Relaxed structures: NaH

In NaH, a fraction x of the Na atoms was replaced by K. Every composition used one cell of 8 atoms with 4 of these sites, and the atoms and the lattice relaxed.

NaH (Fm-3m), relaxed in PBE (ABINIT):
{"group": "Fm-3m", "cell": {"a": 4.856}, "sites": [["H", "4b", 0, 0, 0.5], ["Na", "4a", 0, 0, 0]]}

KNa3H4 (Pm-3m), relaxed in PBEsol (VASP):
{"group": "Pm-3m", "cell": {"a": 5.056}, "sites": [["H", "1b", 0.5, 0.5, 0.5], ["H", "3d", 0, 0, 0.5], ["K", "1a", 0, 0, 0], ["Na", "3c", 0, 0.5, 0.5]]}

KNa3H4 (Pm-3m), relaxed in PBE (ABINIT):
{"group": "Pm-3m", "cell": {"a": 5.121}, "sites": [["H", "1b", 0.5, 0.5, 0.5], ["H", "3d", 0, 0, 0.5], ["K", "1a", 0, 0, 0], ["Na", "3c", 0, 0.5, 0.5]]}

KNa3H4 (Pm-3m), relaxed in r2SCAN (GPAW):
{"group": "Pm-3m", "cell": {"a": 5.067}, "sites": [["H", "1b", 0.5, 0.5, 0.5], ["H", "3d", 0, 0, 0.5], ["K", "1a", 0, 0, 0], ["Na", "3c", 0, 0.5, 0.5]]}

KNa3H4 (Pm-3m), relaxed in PBE+D3(BJ) (SIESTA):
{"group": "Pm-3m", "cell": {"a": 5.017}, "sites": [["H", "1b", 0.5, 0.5, 0.5], ["H", "3d", 0, 0, 0.5], ["K", "1a", 0, 0, 0], ["Na", "3c", 0, 0.5, 0.5]]}

KNaH2 (P4/mmm), relaxed in PBEsol (VASP):
{"group": "P4/mmm", "cell": {"a": 3.727, "c": 5.26}, "sites": [["H", "1b", 0, 0, 0.5], ["H", "1c", 0.5, 0.5, 0], ["K", "1d", 0.5, 0.5, 0.5], ["Na", "1a", 0, 0, 0]]}

KNaH2 (P4/mmm), relaxed in r2SCAN (GPAW):
{"group": "P4/mmm", "cell": {"a": 3.736, "c": 5.279}, "sites": [["H", "1b", 0, 0, 0.5], ["H", "1c", 0.5, 0.5, 0], ["K", "1d", 0.5, 0.5, 0.5], ["Na", "1a", 0, 0, 0]]}

K3NaH4 (Pm-3m), unstable to distortion according to a learned potential, relaxed in PBEsol (VASP):
{"group": "Pm-3m", "cell": {"a": 5.446}, "sites": [["H", "1a", 0, 0, 0], ["H", "3c", 0, 0.5, 0.5], ["K", "3d", 0, 0, 0.5], ["Na", "1b", 0.5, 0.5, 0.5]]}

K3NaH4 (Pm-3m), unstable to distortion according to a learned potential, relaxed in r2SCAN (GPAW):
{"group": "Pm-3m", "cell": {"a": 5.463}, "sites": [["H", "1a", 0, 0, 0], ["H", "3c", 0, 0.5, 0.5], ["K", "3d", 0, 0, 0.5], ["Na", "1b", 0.5, 0.5, 0.5]]}

KH (Fm-3m), relaxed in r2SCAN (GPAW):
{"group": "Fm-3m", "cell": {"a": 5.621}, "sites": [["H", "4b", 0, 0, 0.5], ["K", "4a", 0, 0, 0]]}

KH (Fm-3m), relaxed in PBE+D3(BJ) (SIESTA):
{"group": "Fm-3m", "cell": {"a": 5.596}, "sites": [["H", "4b", 0, 0, 0.5], ["K", "4a", 0, 0, 0]]}
